Relaxed structures: VAsO5

Biaxial strain was applied to VAsO5 in the (001) plane. Positive strain is tensile. Indices refer to the conventional cell of the ordered crystal (P-1). The atoms and the rest of the lattice relaxed, so that the only stress is the imposed one.

VAsO5 (P-1), +1% biaxial strain in the (001) plane, relaxed in PBE+D3(BJ) (GPAW):
{"group": "P-1", "cell": {"a": 5.972, "b": 6.404, "c": 6.586, "alpha": 109.7, "beta": 107.45, "gamma": 100.77}, "sites": [["As", "2i", 0.1109, 0.2239, 0.3972], ["O", "2i", 0.0329, 0.2435, 0.6411], ["O", "2i", 0.1287, 0.8953, 0.8537], ["O", "2i", 0.2522, 0.6175, 0.1232], ["O", "2i", 0.2773, 0.5242, 0.4994], ["O", "2i", 0.3561, 0.0973, 0.4387], ["V", "2i", 0.2811, 0.7435, 0.3826]]}

VAsO5 (P-1), +2% biaxial strain in the (001) plane, relaxed in PBE+D3(BJ) (GPAW):
{"group": "P-1", "cell": {"a": 6.031, "b": 6.468, "c": 6.618, "alpha": 109.58, "beta": 108.06, "gamma": 100.77}, "sites": [["As", "2i", 0.1143, 0.2263, 0.3987], ["O", "2i", 0.0316, 0.2436, 0.6374], ["O", "2i", 0.1224, 0.8917, 0.8546], ["O", "2i", 0.246, 0.6195, 0.1268], ["O", "2i", 0.2793, 0.5254, 0.5016], ["O", "2i", 0.3561, 0.0987, 0.4427], ["V", "2i", 0.2803, 0.7445, 0.3868]]}

VAsO5 (P-1), +3% biaxial strain in the (001) plane, relaxed in PBE+D3(BJ) (GPAW):
{"group": "P-1", "cell": {"a": 6.091, "b": 6.531, "c": 6.642, "alpha": 109.57, "beta": 108.65, "gamma": 100.77}, "sites": [["As", "2i", 0.1168, 0.2276, 0.3995], ["O", "2i", 0.0298, 0.2434, 0.6336], ["O", "2i", 0.1183, 0.8896, 0.8563], ["O", "2i", 0.2407, 0.621, 0.13], ["O", "2i", 0.2805, 0.5259, 0.5031], ["O", "2i", 0.3561, 0.1002, 0.4456], ["V", "2i", 0.2799, 0.7447, 0.3909]]}

VAsO5 (P-1), +3% biaxial strain in the (001) plane, other dimensions held, relaxed in PBE+D3(BJ) (GPAW) (doubtful):
{"group": "P-1", "cell": {"a": 6.09, "b": 6.531, "c": 6.632, "alpha": 110.46, "beta": 107.24, "gamma": 100.77}, "sites": [["As", "2i", 0.1193, 0.2276, 0.4006], ["O", "2i", 0.0282, 0.2458, 0.6354], ["O", "2i", 0.1131, 0.8901, 0.8518], ["O", "2i", 0.2467, 0.6186, 0.1286], ["O", "2i", 0.2806, 0.5261, 0.5016], ["O", "2i", 0.3572, 0.1, 0.4462], ["V", "2i", 0.2811, 0.744, 0.3896]]}
